Computed properties of SnPbZrNbO6 (Imm2)

SnPbZrNbO6 was modelled from Pb2ZrTiO6 (I4mm; itself made from PbTiO3 by substitution) by replacing 50% of the Pb by Sn in an ordered pattern, then replacing Ti by Nb.

Structure relaxed by PBEsol in the program VASP.

Computing times, on virtual CPUs of a shared server
Method | k-points | One run
PBEsol (VASP) | 8×8×8 | 2.8 min on 4 CPUs
One run is the wall time to compute the 10-atom cell from scratch, at fixed geometry with those k-points, plus any analysis of its bands, orbitals and charges, which differs between methods.

A machine-learned potential finds that this structure, once disturbed, distorts and gains at least 6 meV per atom. The density of states is a broadened average over interpolated bands, and can be 20% or more from the value at the Fermi level itself.

Method | Formation energy (eV/atom) | Volume per atom (Å³) | Density of states at E_F (states/eV per atom)
PBEsol | −2.288 | 13.87 | 0.27

It has no band gap in PBEsol. The machine-learned potential MACE-MPA-0 has no result, as it relaxes the parent to another structure.

The crystal is orthorhombic (Imm2). Its primitive cell in extended XYZ format, in Å:
10
Lattice="-2.8934 -2.8844 -4.156 2.8934 2.8844 -4.156 2.8934 -2.8844 4.156" pbc="T T T"
O 1.458 -1.383 -6.156
O 1.436 -4.268 -2
O 0 0 -4.311
O 1.436 -1.501 -2
O 1.458 1.383 -6.156
O 0 0 -0.039
Nb 0 0 -6.483
Zr 0 0 -2.356
Sn 0 -2.884 -0.663
Pb 2.893 0 -0.508